Monoclinic TiTaVSi6 from first principles

The starting structure is that of TaSi2 (P6_422), with 1/3 of the Ta replaced by Ti and 1/3 of the Ta replaced by V in one ordered arrangement.

Structure relaxed by r2SCAN in the program VASP. Relaxed separately: PBEsol (Quantum ESPRESSO), the machine-learned potential MACE-MPA-0 and AM05 (VASP).

Computing times, on virtual CPUs of a shared server
Method | k-points | One run
r2SCAN (VASP) | 7×5×7 | not given
r2SCAN (GPAW) | 7×5×7 | 3.1 min on 8 CPUs
PBEsol (Quantum ESPRESSO) | 7×5×7 | not given
AM05 (VASP) | 7×5×7 | not given
SCAN (VASP) | 7×5×7 | not given
MACE-MPA-0 | n/a | under 1 s on 1 CPU
One run is the wall time to compute the 9-atom cell from scratch, at fixed geometry with those k-points, plus any analysis of its bands, orbitals and charges, which differs between methods.

The density of states is a broadened average over interpolated bands, and can be 20% or more from the value at the Fermi level itself.

data_TiTaVSi6
_symmetry_space_group_name_H-M 'P2'
_symmetry_Int_Tables_number 3
_cell_length_a 4.662
_cell_length_b 6.48
_cell_length_c 4.687
_cell_angle_alpha 90
_cell_angle_beta 119.66
_cell_angle_gamma 90
loop_
_atom_site_label
_atom_site_fract_x
_atom_site_fract_y
_atom_site_fract_z
Si1 0.3155 0.0068 0.1516
Si2 0.1589 0.3307 0.3239
Si3 0.8342 0.6624 0.1594
Ti1 0 0.9977 0.5
V1 0.5 0.3341 0
Ta1 0.5 0.6683 0.5

At 0 K, MACE-MPA-0 finds no imaginary vibration in a supercell of 72 atoms.

Formation energy (eV/atom): r2SCAN gives −0.470, PBEsol gives −0.611, MACE-MPA-0 gives −0.500, AM05 gives −0.662
Volume per atom (Å³): r2SCAN gives 13.67, PBEsol gives 13.53, MACE-MPA-0 gives 13.78, AM05 gives 13.46
Bulk modulus (GPa): MACE-MPA-0 gives 197
Density of states at E_F (states/eV per atom): r2SCAN gives 0.28, PBEsol gives 0.29, AM05 gives 0.29

It has no band gap in r2SCAN, and the states at the Fermi level are mainly V d and Ti d.